Crystal record: Na5AgO2Te (P4/mmm)

Na5AgO2Te was modelled from Na5AgO2S (P4/mmm; itself made from Na5CuO2S by substitution) by replacing S by Te.

PBE: plane-wave DFT (VASP), gave the structure
HSE06@PBE: hybrid DFT (GPAW), at the PBE geometry
SevenNet-l3i5: machine-learned potential, relaxed for itself
r2SCAN: meta-GGA DFT (VASP), relaxed for itself

Computing times, on virtual CPUs of a shared server
Method | k-points | One run
PBE (VASP) | 6×6×3 | not given
r2SCAN (VASP) | 6×6×3 | not given
HSE06@PBE (GPAW) | 3×3×2 | 76 s on 4 CPUs
SevenNet-l3i5 | n/a | under 1 s on 1 CPU
One run is the wall time to compute the 9-atom cell from scratch, at fixed geometry with those k-points, plus any analysis of its bands, orbitals and charges, which differs between methods.

Spin-orbit coupling is left out of the properties listed below, though the crystal holds Te.

The crystal is tetragonal (P4/mmm). Its primitive cell in extended XYZ format, in Å:
9
Lattice="4.7387 0 0 0 4.7387 0 0 0 8.9019" pbc="T T T"
O 0 0 2.033
O 0 0 6.869
Na 0 0 4.451
Na 0 2.369 6.632
Na 2.369 0 2.27
Na 0 2.369 2.27
Na 2.369 0 6.632
Te 2.369 2.369 4.451
Ag 0 0 0

Band gap (eV): PBE gives 1.53, HSE06@PBE gives 2.37, r2SCAN gives 1.99
Formation energy (eV/atom): PBE gives −1.022, SevenNet-l3i5 gives −1.042
Volume per atom (Å³): PBE gives 22.21, SevenNet-l3i5 gives 22.31, r2SCAN gives 21.33
Mean static permittivity: PBE gives 7.8
Bulk modulus (GPa): PBE gives 31, SevenNet-l3i5 gives 34
Harmonic-mean electron mass (m_e): PBE gives 0.400
Harmonic-mean hole mass (m_e): PBE gives 0.84
Mean electronic permittivity: PBE gives 3.97
Shear modulus (GPa): PBE gives 13, SevenNet-l3i5 gives 16
Highest TO phonon at Γ (cm⁻¹): PBE gives 514, SevenNet-l3i5 gives 508

In PBE the gap is indirect; the valence edge is mainly Te p and O p; the conduction edge is mainly Ag d and Na s.

At 0 K, PBE finds no imaginary vibration at the zone centre.